Relaxed structures: Cd2SSe

Films of Cd2SSe with (100) faces were cut to different thicknesses. Each has the bulk's composition, and bare surfaces. Indices refer to the conventional cell of the ordered crystal (Pmn21). On the hexagonal axes of the simpler crystal in which S and Se aren't told apart, (100) is of the type {11-20}. The in-plane lattice was held at the bulk's, and all atoms relaxed.

Cd2SSe (Pmn21), relaxed in LDA (Quantum ESPRESSO):
{"group": "Pmn2_1", "cell": {"a": 4.163, "b": 7.225, "c": 6.793}, "sites": [["Cd", "2a", 0, 0.0933, 0.0093], ["Cd", "2a", 0, 0.4264, 0.4898], ["S", "2a", 0, 0.4224, 0.1207], ["Se", "2a", 0, 0.0893, 0.6262]]}

The (100) surface of Cd2SSe (Pmn21), 4.2 Å film, relaxed in LDA (Quantum ESPRESSO):
8
Lattice="7.2247 0 0 0 6.7929 0 0 0 15.0845" pbc="T T F"
Se 6.612 0.961 6.199
S 4.243 4.362 6.41
Cd 6.279 3.276 7.207
Cd 4.531 6.657 7.178
Cd 2.694 3.261 7.907
Cd 0.945 6.672 7.878
S 2.981 0.966 8.674
Se 0.613 4.358 8.886

The (100) surface of Cd2SSe (Pmn21), 6.3 Å film, relaxed in LDA (Quantum ESPRESSO):
12
Lattice="7.2247 0 0 0 6.7929 0 0 0 17.1689" pbc="T T F"
Se 6.776 0.864 6.288
S 4.027 4.289 6.428
Cd 6.164 3.244 6.881
Cd 4.568 6.597 6.943
Cd 0.614 0.218 8.584
S 3.054 0.935 8.584
Cd 3.046 3.486 8.584
Se 0.561 4.351 8.584
Cd 4.568 6.597 10.226
Cd 6.164 3.244 10.288
S 4.027 4.289 10.741
Se 6.776 0.864 10.881

The (100) surface of Cd2SSe (Pmn21), 8.3 Å film, relaxed in LDA (Quantum ESPRESSO):
16
Lattice="7.2247 0 0 0 6.7929 0 0 0 19.2534" pbc="T T F"
Se 6.752 0.857 6.203
S 4.129 4.282 6.448
Cd 6.226 3.197 7.003
Cd 4.621 6.577 7.067
Cd 0.676 0.145 8.399
Cd 3.072 3.434 8.507
S 3.061 0.909 8.621
Se 0.61 4.319 8.673
Se 6.615 0.922 10.581
S 4.164 4.306 10.633
Cd 4.153 0.038 10.747
Cd 6.549 3.542 10.854
Cd 2.604 3.18 12.186
Cd 0.999 6.594 12.25
S 3.096 0.886 12.806
Se 0.473 4.253 13.05
